Relaxed structures: Mn2AsCl

Biaxial strain was applied to Mn2AsCl in the (001) plane. Positive strain is tensile. The atoms and the rest of the lattice relaxed, so that the only stress is the imposed one.

Mn2AsCl (P4mm), -1.2% biaxial strain in the (001) plane, spin-polarized, relaxed in rev-vdW-DF2 (VASP):
{"group": "P4mm", "cell": {"a": 3.856, "c": 5.411}, "sites": [["As", "1b", 0.5, 0.5, 0.2763], ["Cl", "1a", 0, 0, 0.729], ["Mn", "2c", 0, 0.5, 0.9973]]}

Mn2AsCl (P4mm), +1.2% biaxial strain in the (001) plane, spin-polarized, relaxed in rev-vdW-DF2 (VASP):
{"group": "P4mm", "cell": {"a": 3.949, "c": 5.25}, "sites": [["As", "1b", 0.5, 0.5, 0.2762], ["Cl", "1a", 0, 0, 0.7293], ["Mn", "2c", 0, 0.5, 0.9973]]}

Mn2AsCl (P4mm), +2.4% biaxial strain in the (001) plane, spin-polarized, relaxed in rev-vdW-DF2 (VASP):
{"group": "P4mm", "cell": {"a": 3.996, "c": 5.17}, "sites": [["As", "1b", 0.5, 0.5, 0.2761], ["Cl", "1a", 0, 0, 0.7292], ["Mn", "2c", 0, 0.5, 0.9974]]}

Mn2AsCl (P4mm), +2.4% biaxial strain in the (001) plane, other dimensions held, spin-polarized, relaxed in rev-vdW-DF2 (VASP):
{"group": "P4mm", "cell": {"a": 3.996, "c": 5.329}, "sites": [["As", "1b", 0.5, 0.5, 0.2694], ["Cl", "1a", 0, 0, 0.7344], ["Mn", "2c", 0, 0.5, 0.9981]]}
